Relaxed structures: ZrCoZn

In ZrCoZn, a fraction x of the Zn atoms was replaced by Hg. Every composition used one cell of 9 atoms with 3 of these sites, and the atoms and the lattice relaxed.

ZrCoZn (P-62m), relaxed in PBEsol:
{"group": "P-62m", "cell": {"a": 6.776, "c": 3.364}, "sites": [["Co", "1a", 0, 0, 0], ["Co", "2d", "1/3", "2/3", 0.5], ["Zn", "3g", 0, 0.7425, 0.5], ["Zr", "3f", 0, 0.4053, 0]]}

ZrCoZn (P-62m), relaxed in HSE06 (doubtful: it relaxed to a cell whose proportions differ from the given one's by over 8%):
{"group": "P-62m", "cell": {"a": 7.018, "c": 3.206}, "sites": [["Co", "1a", 0, 0, 0], ["Co", "2d", "1/3", "2/3", 0.5], ["Zn", "3g", 0, 0.7382, 0.5], ["Zr", "3f", 0, 0.4042, 0]]}

Zr3Co3Zn2Hg (Amm2), spin-polarized, relaxed in r2SCAN (doubtful):
{"group": "Amm2", "cell": {"a": 3.338, "b": 12.331, "c": 7.013}, "sites": [["Co", "2a", 0, 0, 0.0293], ["Co", "4e", 0.5, 0.1682, 0.4963], ["Hg", "2b", 0.5, 0, 0.7411], ["Zn", "4e", 0.5, 0.1348, 0.1248], ["Zr", "2a", 0, 0, 0.3826], ["Zr", "4d", 0, 0.2104, 0.8024]]}

Zr3Co3ZnHg2 (Amm2), spin-polarized, relaxed in r2SCAN (doubtful):
{"group": "Amm2", "cell": {"a": 3.319, "b": 12.477, "c": 7.36}, "sites": [["Co", "2a", 0, 0, 0.9675], ["Co", "4e", 0.5, 0.1645, 0.5056], ["Hg", "4e", 0.5, 0.1306, 0.1416], ["Zn", "2b", 0.5, 0, 0.7271], ["Zr", "2a", 0, 0, 0.4285], ["Zr", "4d", 0, 0.1936, 0.7913]]}

Zr3Co3ZnHg2 (Amm2), spin-polarized, relaxed in HSE06 (doubtful):
{"group": "Amm2", "cell": {"a": 3.343, "b": 12.645, "c": 7.495}, "sites": [["Co", "2a", 0, 0, 0.9636], ["Co", "4e", 0.5, 0.1651, 0.5097], ["Hg", "4e", 0.5, 0.1307, 0.14], ["Zn", "2b", 0.5, 0, 0.7221], ["Zr", "2a", 0, 0, 0.4159], ["Zr", "4d", 0, 0.1989, 0.7995]]}

ZrCoHg (P-62m), spin-polarized, relaxed in HSE06 (doubtful):
{"group": "P-62m", "cell": {"a": 7.405, "c": 3.437}, "sites": [["Co", "1a", 0, 0, 0], ["Co", "2d", "1/3", "2/3", 0.5], ["Hg", "3g", 0, 0.7275, 0.5], ["Zr", "3f", 0, 0.4013, 0]]}
